Ti2Pt3S4Se6 (P3m1)

Ti2Pt3S4Se6 was derived from V2Pt3S4Se6 (P3m1; itself made from PtSe2 by substitution) by replacing V by Ti.

Structure relaxed by rev-vdW-DF2 in the program VASP. Also run on that structure: the hybrid HSE06+D3(BJ) (VASP) and r2SCAN+D3(BJ) (VASP).

Computing times, on virtual CPUs of a shared Intel Xeon server
Method | k-points | One run
rev-vdW-DF2 (VASP) | 11×11×1 | 4.7 min on 16 CPUs
r2SCAN+D3(BJ) (VASP) | 11×11×1 | 20 min on 2 CPUs
HSE06+D3(BJ) (VASP) | 10×10×1 | 77 min on 16 CPUs
One run is the wall time to compute the 15-atom cell from scratch, at fixed geometry with those k-points, plus any analysis of its bands, orbitals and charges, which differs between methods. HSE06+D3(BJ) (VASP) takes its exact exchange from every second k-point along each axis.

The formation energy's elemental references include the S8 molecule. HSE06+D3(BJ) tends to make a metal's bands too wide and its moments too large, so a GGA is often nearer to measurement. The density of states is a broadened average over interpolated bands, and can be 20% or more from the value at the Fermi level itself.

The crystal is trigonal, P3m1 (No. 156), with a = 3.629 Å, c = 26.971 Å. Its sites are S 1c (2/3, 1/3, 0.3539), 1b (1/3, 2/3, 0.2485), 1b (1/3, 2/3, 0.4524), 1b (1/3, 2/3, 0.8509); Ti 1a (0, 0, 0.2018), 1a (0, 0, 0.4026); Se 1c (2/3, 1/3, 0.1440), 1b (1/3, 2/3, 0.0424), 1c (2/3, 1/3, 0.5526), 1c (2/3, 1/3, 0.7551), 1b (1/3, 2/3, 0.6548), 1c (2/3, 1/3, 0.9404); Pt 1a (0, 0, 0.9911), 1a (0, 0, 0.6038), 1a (0, 0, 0.8057).

Formation energy (eV/atom): rev-vdW-DF2 gives −0.755
Volume per atom (Å³): rev-vdW-DF2 gives 20.50
Density of states within 0.4 eV of E_F (states/eV per atom): rev-vdW-DF2 gives 0.38, HSE06+D3(BJ) gives 0.18, r2SCAN+D3(BJ) gives 0.31

It has no band gap in rev-vdW-DF2, and the states at the Fermi level are mainly Ti d. It has none in HSE06+D3(BJ) either.